Relaxed structures: BeS

Biaxial strain was applied to BeS in the (111) plane. Positive strain is tensile. The atoms and the rest of the lattice relaxed, so that the only stress is the imposed one.

BeS (F-43m), -0.5% biaxial strain in the (111) plane, relaxed in r2SCAN (VASP):
{"group": "R3m", "cell": {"a": 3.428, "c": 8.455}, "sites": [["Be", "3a", 0, 0, 0.9998], ["S", "3a", 0, 0, 0.7502]]}

BeS (F-43m), -0.5% biaxial strain in the (111) plane, relaxed in PBEsol (VASP):
{"group": "R3m", "cell": {"a": 3.406, "c": 8.402}, "sites": [["Be", "3a", 0, 0, 0.9997], ["S", "3a", 0, 0, 0.7503]]}

BeS (F-43m), -0.5% biaxial strain in the (111) plane, relaxed in optPBE-vdW (VASP):
{"group": "R3m", "cell": {"a": 3.443, "c": 8.493}, "sites": [["Be", "3a", 0, 0, 0.0002], ["S", "3a", 0, 0, 0.2498]]}

BeS (F-43m), -0.5% biaxial strain in the (111) plane, relaxed in WC (GPAW):
{"group": "R3m", "cell": {"a": 3.413, "c": 8.419}, "sites": [["Be", "3a", 0, 0, 0.9997], ["S", "3a", 0, 0, 0.7503]]}

BeS (F-43m), -1% biaxial strain in the (111) plane, relaxed in r2SCAN (VASP):
{"group": "R3m", "cell": {"a": 3.411, "c": 8.471}, "sites": [["Be", "3a", 0, 0, 0.9995], ["S", "3a", 0, 0, 0.7505]]}

BeS (F-43m), -1% biaxial strain in the (111) plane, relaxed in PBEsol (VASP):
{"group": "R3m", "cell": {"a": 3.389, "c": 8.419}, "sites": [["Be", "3a", 0, 0, 0.9994], ["S", "3a", 0, 0, 0.7506]]}

BeS (F-43m), -1% biaxial strain in the (111) plane, relaxed in optPBE-vdW (VASP):
{"group": "R3m", "cell": {"a": 3.426, "c": 8.508}, "sites": [["Be", "3a", 0, 0, 0.9995], ["S", "3a", 0, 0, 0.7505]]}

BeS (F-43m), -1% biaxial strain in the (111) plane, relaxed in WC (GPAW):
{"group": "R3m", "cell": {"a": 3.396, "c": 8.437}, "sites": [["Be", "3a", 0, 0, 0.9994], ["S", "3a", 0, 0, 0.7506]]}

BeS (F-43m), -1.5% biaxial strain in the (111) plane, relaxed in r2SCAN (VASP):
{"group": "R3m", "cell": {"a": 3.394, "c": 8.488}, "sites": [["Be", "3a", 0, 0, 0.0007], ["S", "3a", 0, 0, 0.2493]]}

BeS (F-43m), -1.5% biaxial strain in the (111) plane, other dimensions held, relaxed in r2SCAN (VASP):
{"group": "R3m", "cell": {"a": 3.394, "c": 8.44}, "sites": [["Be", "3a", 0, 0, 0.0005], ["S", "3a", 0, 0, 0.2495]]}

BeS (F-43m), -1.5% biaxial strain in the (111) plane, other dimensions held, relaxed in PBEsol (VASP):
{"group": "R3m", "cell": {"a": 3.372, "c": 8.385}, "sites": [["Be", "3a", 0, 0, 0.9994], ["S", "3a", 0, 0, 0.7506]]}

BeS (F-43m), -1.5% biaxial strain in the (111) plane, other dimensions held, relaxed in optPBE-vdW (VASP):
{"group": "R3m", "cell": {"a": 3.409, "c": 8.477}, "sites": [["Be", "3a", 0, 0, 0.9995], ["S", "3a", 0, 0, 0.7505]]}

BeS (F-43m), -1.5% biaxial strain in the (111) plane, other dimensions held, relaxed in WC (GPAW):
{"group": "R3m", "cell": {"a": 3.379, "c": 8.402}, "sites": [["Be", "3a", 0, 0, 0.9994], ["S", "3a", 0, 0, 0.7506]]}
